CaPtZn2 (P4/mmm)

CaPtZn2 was built from CaPtAu2 (P4/mmm) by replacing Au by Zn.

Method
Structure relaxed by r2SCAN in our DFT code. Relaxed separately: the hybrid HSE06 (our DFT code).

Computing times, on virtual CPUs of a shared AMD EPYC server
Method | k-points | One run
r2SCAN (our DFT code) | 9×9×9 | 28 s on 1 CPU
r2SCAN (VASP) | 9×9×9 | not given
r2SCAN+SOC (our DFT code) | 9×9×9 | 46 s on 1 CPU
HSE06 (our DFT code) | 7×7×7 | 51 s on 2 CPUs
One run is the wall time to compute the 4-atom cell from scratch, at fixed geometry with those k-points, plus any analysis of its bands, orbitals and charges, which differs between methods.

A machine-learned potential finds that this structure, once disturbed, distorts and gains at least 176 meV per atom. The plasma energy is the unscreened one, from the bands' slopes on the Fermi surface, which was sampled on a fine grid of its own, and not on the k-mesh. It is not the plasmon's energy, which is shifted by transitions between bands. Among metals that have been measured, Drude fits to optical data mostly come within 10% of such values for simple and noble metals. They are up to about 40% lower for transition metals and their compounds, and lower still for strongly correlated ones. The mean over directions is a root mean square. Spin-orbit coupling can matter with Pt: in tests on metals with 5d elements, it lowered the plasma energy by 5% typically and 17% at most. The product ρλ of resistivity and mean free path follows from the Fermi surface alone, which was sampled on a fine grid of its own, and not on the k-mesh. It assumes one mean free path λ for all electrons, and gives neither ρ nor λ by itself. The smaller it is, the less resistivity a thin film's or wire's surfaces add. As a guide to real films it is rough: among metals that have been measured, fits to resistivity against thickness match it for some, and are larger for most, at times tenfold. The mean over directions is a harmonic one. Spin-orbit coupling can matter with Pt: in tests on W and Pt, it raised ρλ by 10 to 25%. HSE06 tends to make a metal's bands too wide and its moments too large, so a GGA is often nearer to measurement.

Structure
The crystal is tetragonal (P4/mmm). Its primitive cell in extended XYZ format, in Å:
4
Lattice="4.0341 0 0 0 4.0341 0 0 0 4.4014" pbc="T T T"
Ca 0 0 0
Pt 2.017 2.017 0
Zn 0 2.017 2.201
Zn 2.017 0 2.201

Properties
Property | Method and value
Formation energy (eV/atom) | r2SCAN gives −0.367, HSE06 gives −0.361
Volume per atom (Å³) | r2SCAN gives 17.91, HSE06 gives 18.48
Drude plasma energy (mean over directions), in eV | r2SCAN gives 6.80
Resistivity times mean free path, ρλ (mean over directions), in 10⁻¹⁶ Ω m² | r2SCAN gives 10.3

It has no band gap in r2SCAN. It has none in HSE06 either. Local-orbital BLYP in the program SIESTA disagrees on the formation energy, giving −0.514 eV/atom.

Stability
At 0 K, r2SCAN finds it unstable, with imaginary vibration at the zone centre (down to 47i cm⁻¹).